Relaxed structures: TaCo4Cu

Superlattices of TaCo4Cu and WCo4Cu were built with (001) interfaces. Each has n planes of Ta and then n of W, and n was varied. Each stands free: its atoms and lattice relaxed, so the two kinds of layer share one in-plane lattice. The two pure crystals are given unstrained, in the same structure.

TaCo4Cu (F-43m), spin-polarized, relaxed in r2SCAN (VASP):
{"group": "F-43m", "cell": {"a": 6.614}, "sites": [["Co", "16e", 0.1251, 0.1251, 0.6251], ["Cu", "4c", 0.25, 0.25, 0.25], ["Ta", "4a", 0, 0, 0]]}

TaWCo8Cu2 (P-4m2), 1 + 1 superlattice, relaxed in PBEsol (VASP):
{"group": "P-4m2", "cell": {"a": 4.57, "c": 6.461}, "sites": [["Co", "4j", 0, 0.2464, 0.3733], ["Co", "4k", 0.2494, 0.5, 0.1218], ["Cu", "2g", 0, 0.5, 0.7513], ["Ta", "1c", 0.5, 0.5, 0.5], ["W", "1a", 0, 0, 0]]}

TaWCo8Cu2 (P-4m2), 2 + 2 superlattice, spin-polarized, relaxed in r2SCAN (VASP):
{"group": "P-4m2", "cell": {"a": 4.655, "c": 13.17}, "sites": [["Co", "4j", 0, 0.2478, 0.8142], ["Co", "4j", 0, 0.2526, 0.3105], ["Co", "4k", 0.2501, 0.5, 0.4372], ["Co", "4k", 0.2502, 0.5, 0.9379], ["Cu", "1a", 0, 0, 0], ["Cu", "1d", 0, 0, 0.5], ["Cu", "2f", 0.5, 0.5, 0.2465], ["Ta", "2g", 0, 0.5, 0.6273], ["W", "2g", 0, 0.5, 0.123]]}

TaWCo8Cu2 (P-4m2), 2 + 2 superlattice, spin-polarized, relaxed in PBEsol (VASP):
{"group": "P-4m2", "cell": {"a": 4.571, "c": 12.933}, "sites": [["Co", "4j", 0, 0.2498, 0.8151], ["Co", "4j", 0, 0.2531, 0.3106], ["Co", "4k", 0.2479, 0.5, 0.4368], ["Co", "4k", 0.2487, 0.5, 0.9376], ["Cu", "1a", 0, 0, 0], ["Cu", "1d", 0, 0, 0.5], ["Cu", "2f", 0.5, 0.5, 0.2475], ["Ta", "2g", 0, 0.5, 0.6266], ["W", "2g", 0, 0.5, 0.1245]]}
